Crystal record: Ag2AlGaSe2Te2 (C2)

Ag2AlGaSe2Te2 was built from Ag2InGaSe2Te2 (C2) by replacing In by Al.

The geometry is from HSE06 (our DFT code, 420 eV cutoff) under symmetry constraints. Values from r2SCAN (our DFT code) and the machine-learned potential PET-MAD-S 1.6 follow a separate relaxation.

Computing times, on virtual CPUs of a shared AMD EPYC server
Method | k-points | One run
HSE06 (our DFT code) | 3×3×3 | 1.7 min on 1 CPU
r2SCAN (our DFT code) | 5×5×6 | 2.1 min on 1 CPU
r2SCAN+D3(BJ)-ATM (our DFT code) | 5×5×6 | 95 s on 1 CPU
B3PW91 (VASP) | 3×3×4 | not given
PET-MAD-S 1.6 | n/a | under 1 s on 1 CPU
One run is the wall time to compute the 8-atom cell from scratch, at fixed geometry with those k-points, plus any analysis of its bands, orbitals and charges, which differs between methods. Semilocal runs correct the energies, forces and stresses of HSE06 (our DFT code) for a coarse k-mesh, and a single run's time leaves them out.

Spin-orbit coupling is left out of the properties listed below, though the crystal holds Te. The HSE06 k-mesh is coarse, which can put its gap about 0.05 eV off.

Band gap (eV): HSE06 gives 1.68, r2SCAN gives 1.20
Formation energy (eV/atom): HSE06 gives −0.548, r2SCAN gives −0.501, PET-MAD-S 1.6 gives −0.508
Volume per atom (Å³): HSE06 gives 27.86, r2SCAN gives 27.64, PET-MAD-S 1.6 gives 27.63
Bulk modulus (GPa): PET-MAD-S 1.6 gives 47
Harmonic-mean electron mass (m_e): r2SCAN gives 0.126
Harmonic-mean hole mass (m_e): r2SCAN gives 0.36

In HSE06 the gap is direct. LDA in the program GPAW disagrees on the band gap, giving 0.52 eV. PBEsol in our DFT code disagrees on the band gap, giving 0.60 eV.

At 0 K, HSE06 finds no imaginary vibration at the zone centre, though PBEsol in our DFT code finds a vibration that is very soft or unstable.

The crystal is monoclinic, C2 (No. 5), with a = 8.797 Å, b = 11.515 Å, c = 6.127 Å, β = 134.1°. Its sites are Ga 2b (0, 0.2612, 1/2); Se 4c (0.290, 0.8809, 0.041); Ag 2a (0, 0.9948, 0), 2b (0, 0.7680, 1/2); Al 2a (0, 0.4949, 0); Te 4c (0.252, 0.1294, 0.521). Al has 2 Se at 2.41 and 2 Te at 2.62 Å; Ga has 2 Se at 2.45 and 2 Te at 2.61 Å; Ag has 2 Se at 2.72 and 2 Te at 2.77 to 2.78 Å.